Relaxed structures: K2S2O5

In K2S2O5, one O atom in 20 (site 1 of 3) was replaced by H or N. All runs used one cell of 36 atoms, in which the atoms and the lattice relaxed.

K2S2O5 (P21/m), relaxed in HSE12s:
{"group": "P2_1/m", "cell": {"a": 6.925, "b": 6.169, "c": 7.673, "beta": 101.0}, "sites": [["K", "2e", 0.148, 0.75, 0.175], ["K", "2e", 0.2894, 0.25, 0.5684], ["O", "2e", 0.1467, 0.75, 0.5458], ["O", "4f", 0.1348, 0.5541, 0.8171], ["O", "4f", 0.4326, 0.0533, 0.2772], ["S", "2e", 0.1978, 0.75, 0.7385], ["S", "2e", 0.4809, 0.25, 0.1831]]}

H substituting for O (site 1 of 3) in K2S2O5 (P21/m), 1 in 20, spin-polarized, relaxed in HSE06:
36
Lattice="6.0094 0 7.9294 -7.2048 6.2231 -0.4974 -7.2048 -6.2231 -0.4974" pbc="T T T"
S -11.123 1.722 0.528
K -6.249 4.667 0.581
O -8.336 2.755 0.711
K -6.393 -1.556 0.809
O -8.482 -3.447 1.004
O -8.482 0.335 1.004
S -3.918 1.39 1.025
O -11.701 0.478 1.114
O -1.131 0.357 1.209
S -9.039 1.645 1.364
O -4.497 2.633 1.611
O -4.426 -3.307 1.766
O -4.426 0.195 1.766
S -1.834 1.466 1.862
K -3.143 4.667 2.664
O -9.174 1.832 2.808
K -2.646 -1.556 3.103
O -1.97 1.279 3.305
H -8.592 -1.556 4.126
O 0.928 -1.556 4.107
K -5.355 -4.556 4.195
K -5.355 1.445 4.195
S -7.248 -1.556 4.458
O -3.781 3.447 5.208
O -7.189 -0.317 5.309
O -3.738 -2.789 5.468
O -3.738 -0.323 5.468
S 0.814 -1.556 5.562
O 3.424 -0.335 5.705
O 0.016 3.429 5.806
K -1.884 -4.658 6.046
K -1.884 1.546 6.046
O 0.19 -2.772 6.1
O 0.19 -0.339 6.1
S -3.917 -1.556 6.315
S 2.889 -1.556 6.38

H substituting for O (site 1 of 3) in K2S2O5 (P21/m), 1 in 20, spin-polarized, relaxed in PBEsol:
36
Lattice="5.8774 0 7.6685 -7.1953 6.1337 -0.3661 -7.1953 -6.1337 -0.3661" pbc="T T T"
S -11.19 1.671 0.68
K -6.326 4.6 0.736
O -8.354 2.743 0.837
K -6.412 -1.533 0.871
S -3.995 1.396 1.046
O -8.457 -3.356 1.09
O -8.457 0.289 1.09
O -1.159 0.324 1.203
O -11.756 0.418 1.297
S -9.041 1.599 1.487
O -4.561 2.649 1.663
O -4.484 -3.254 1.806
O -4.484 0.187 1.806
S -1.845 1.468 1.853
K -3.109 4.6 2.709
O -9.148 1.76 2.952
K -2.652 -1.533 3.084
O -1.953 1.307 3.318
H -8.2 -1.533 3.835
O 0.758 -1.533 3.995
K -5.513 1.48 4.166
K 1.683 1.587 4.533
S -7.041 -1.533 4.65
O -3.861 3.368 5.167
O -3.838 -2.781 5.352
O -3.838 -0.286 5.352
S 0.682 -1.533 5.471
O -7.305 -0.279 5.462
O 3.334 -0.301 5.533
O -0.109 3.346 5.828
K -2.004 -4.589 5.997
O 0.054 -2.763 6.024
O 0.054 -0.304 6.024
K -2.004 1.522 5.997
S -4.338 -1.533 6.067
S 2.829 -1.533 6.24

H substituting for O (site 1 of 3) in K2S2O5 (P21/m), 1 in 20, spin-polarized, relaxed in r2SCAN:
36
Lattice="5.9026 0 7.6181 -7.1204 6.2104 -0.4447 -7.1204 -6.2104 -0.4447" pbc="T T T"
S -11.089 1.724 0.432
K -6.215 4.658 0.581
K -6.429 -1.553 0.773
O -8.263 2.8 0.801
S -3.969 1.381 0.877
O -8.388 -3.464 1.027
O -8.388 0.359 1.027
O -11.662 0.479 1.04
O -1.142 0.305 1.246
S -9.005 1.657 1.366
O -4.542 2.626 1.484
O -4.477 -3.279 1.611
O -4.477 0.174 1.611
S -1.884 1.448 1.811
K -3.182 4.658 2.571
O -9.268 1.808 2.804
K -2.707 -1.553 2.984
O -2.148 1.297 3.249
H -8.409 -1.553 3.883
O 1.078 -1.553 3.91
K -5.233 -4.575 4.07
K -5.233 1.47 4.07
S -7.08 -1.553 4.291
O -7.069 -0.309 5.148
O -3.648 3.433 5.144
O -3.706 -2.792 5.374
S 0.852 -1.553 5.363
O -3.706 -0.313 5.374
O 3.472 -0.327 5.588
O 0.051 3.414 5.593
O 0.178 -2.775 5.845
O 0.178 -0.33 5.845
K -1.82 -4.638 5.911
K -1.82 1.533 5.911
S -3.879 -1.553 6.228
S 2.94 -1.553 6.271

H substituting for O (site 1 of 3) in K2S2O5 (P21/m), 1 in 20, spin-polarized, relaxed in HSE12s:
36
Lattice="5.9436 0 7.8642 -7.1348 6.1986 -0.4865 -7.1348 -6.1986 -0.4865" pbc="T T T"
S -11.013 1.715 0.527
K -6.19 4.649 0.585
O -8.271 2.748 0.725
K -6.337 -1.55 0.814
O -8.413 -3.443 0.995
O -8.413 0.343 0.995
S -3.879 1.384 1.014
O -11.591 0.481 1.11
O -1.136 0.351 1.212
S -8.966 1.64 1.362
O -4.456 2.619 1.597
O -4.387 -3.296 1.747
O -4.387 0.197 1.747
S -1.831 1.46 1.849
K -3.131 4.649 2.652
O -9.111 1.814 2.794
K -2.635 -1.55 3.078
O -1.976 1.286 3.281
H -8.518 -1.55 4.106
O 0.934 -1.55 4.078
K -5.291 -4.535 4.17
K -5.291 1.435 4.17
S -7.181 -1.55 4.429
O -3.749 3.437 5.18
O -7.116 -0.32 5.274
O -3.695 -2.772 5.439
O -3.695 -0.328 5.439
S 0.812 -1.55 5.52
O 3.386 -0.338 5.666
O 0.019 3.419 5.761
K -1.864 -4.643 6.005
K -1.864 1.544 6.005
O 0.194 -2.758 6.051
O 0.194 -0.342 6.051
S -3.871 -1.55 6.28
S 2.85 -1.55 6.335

N substituting for O (site 1 of 3) in K2S2O5 (P21/m), 1 in 20, spin-polarized, relaxed in HSE06:
36
Lattice="5.516 0 7.7086 -7.0572 6.1743 -0.1286 -7.0572 -6.1743 -0.1286" pbc="T T T"
O -8.305 -3.427 1.198
K -6.283 -1.544 1.231
O -8.305 0.339 1.198
S -10.995 1.57 1.204
O -8.287 2.774 1.233
K -6.249 4.631 1.243
S -3.938 1.517 1.333
O -1.23 0.313 1.361
S -8.855 1.552 1.812
O -11.481 0.342 1.898
S -1.798 1.536 1.941
O -4.423 2.745 2.027
O -4.408 -3.388 2.058
O -4.408 0.301 2.058
K -9.774 -1.544 3.051
K -2.638 -1.544 3.192
O -8.788 1.536 3.276
O -1.731 1.551 3.404
N -6.93 -1.544 3.988
O 0.195 -1.544 4.138
K -5.922 1.48 4.213
K 1.135 1.607 4.341
S -7.042 -1.544 5.44
O -4.171 3.408 5.401
O -4.083 -2.769 5.479
O -4.083 -0.318 5.479
O 2.886 -0.321 5.53
S 0.257 -1.544 5.603
S -4.616 -1.544 6.114
K -2.295 -4.658 6.248
O -0.308 -2.762 6.192
S 2.397 -1.544 6.232
O -7.375 -0.34 6.22
O -0.308 -0.325 6.192
K -2.295 1.571 6.248
O -0.318 3.427 6.349

N substituting for O (site 1 of 3) in K2S2O5 (P21/m), 1 in 20, spin-polarized, relaxed in PBEsol:
36
Lattice="5.4873 0 7.5325 -7.0587 6.1099 -0.0988 -7.0587 -6.1099 -0.0988" pbc="T T T"
O -8.306 -3.363 1.173
K -6.305 -1.527 1.206
O -8.306 0.308 1.173
S -11.052 1.552 1.201
O -8.285 2.768 1.213
K -6.269 4.582 1.234
O -1.226 0.287 1.311
S -3.993 1.503 1.3
S -8.863 1.533 1.798
O -11.525 0.315 1.918
S -1.804 1.522 1.897
O -4.451 -3.327 2.04
O -4.451 0.272 2.04
O -4.466 2.74 2.017
K -9.761 -1.527 3.015
K -2.645 -1.527 3.12
O -8.783 1.515 3.279
O -1.725 1.54 3.378
N -6.941 -1.527 3.892
O 0.152 -1.527 4.018
K -5.963 1.467 4.167
K 1.095 1.588 4.266
O -4.159 3.347 5.308
O -4.101 -2.767 5.383
S -7.031 -1.527 5.363
O -4.101 -0.288 5.383
O 2.9 -0.292 5.407
S 0.228 -1.527 5.5
S -4.635 -1.527 6.027
K -2.3 -4.616 6.136
O -0.345 -2.759 6.098
S 2.419 -1.527 6.125
O -0.345 -0.296 6.098
K -2.3 1.561 6.136
O -7.377 -0.309 6.155
O -0.318 3.364 6.253

N substituting for O (site 1 of 3) in K2S2O5 (P21/m), 1 in 20, spin-polarized, relaxed in r2SCAN:
36
Lattice="5.4445 0 7.456 -7.0415 6.1309 -0.0702 -7.0415 -6.1309 -0.0702" pbc="T T T"
O -8.298 -3.382 1.216
K -6.304 -1.533 1.191
O -8.298 0.317 1.216
S -11.032 1.562 1.208
K -6.27 4.598 1.249
O -1.226 0.302 1.332
S -3.991 1.504 1.278
O -8.268 2.763 1.262
S -8.859 1.536 1.829
O -11.508 0.332 1.92
S -1.817 1.53 1.899
O -4.448 -3.344 2.01
O -4.448 0.278 2.01
O -4.467 2.734 1.99
K -9.763 -1.533 3.033
K -2.653 -1.533 3.128
O -8.81 1.513 3.302
O -1.768 1.552 3.372
N -6.923 -1.533 3.886
O 0.177 -1.533 3.978
K -5.961 1.471 4.152
K 1.081 1.594 4.222
S -7.046 -1.533 5.345
O -4.17 3.37 5.311
O -4.097 -2.765 5.382
O -4.097 -0.3 5.382
O 2.871 -0.304 5.381
S 0.218 -1.533 5.451
O -0.365 -2.757 6.032
S -4.613 -1.533 6.036
O -0.365 -0.308 6.032
K -2.312 -4.631 6.113
S 2.394 -1.533 6.096
O -7.392 -0.321 6.127
K -2.312 1.565 6.113
O -0.351 3.386 6.197

N substituting for O (site 1 of 3) in K2S2O5 (P21/m), 1 in 20, spin-polarized, relaxed in HSE12s:
36
Lattice="5.4592 0 7.6606 -6.9922 6.1481 -0.1223 -6.9922 -6.1481 -0.1223" pbc="T T T"
O -8.236 -3.415 1.196
K -6.227 -1.537 1.235
O -8.236 0.341 1.196
S -10.886 1.564 1.205
O -8.218 2.758 1.234
K -6.192 4.611 1.244
S -3.894 1.51 1.328
O -1.226 0.316 1.356
S -8.779 1.544 1.807
O -11.371 0.343 1.893
S -1.787 1.53 1.93
O -4.364 -3.377 2.049
O -4.364 0.303 2.049
O -4.379 2.731 2.015
K -9.698 -1.537 3.048
K -2.621 -1.537 3.176
O -8.716 1.527 3.259
O -1.724 1.547 3.381
N -6.87 -1.537 3.978
O 0.197 -1.537 4.118
K -5.862 1.473 4.19
K 1.131 1.601 4.312
S -6.975 -1.537 5.422
O -4.145 3.397 5.376
O -4.048 -2.753 5.454
O -4.048 -0.321 5.454
O 2.847 -0.323 5.499
S 0.253 -1.537 5.571
S -4.583 -1.537 6.078
K -2.277 -4.642 6.209
O -0.307 -2.746 6.155
S 2.358 -1.537 6.196
O -7.309 -0.343 6.193
O -0.307 -0.328 6.155
K -2.277 1.568 6.209
O -0.316 3.417 6.316
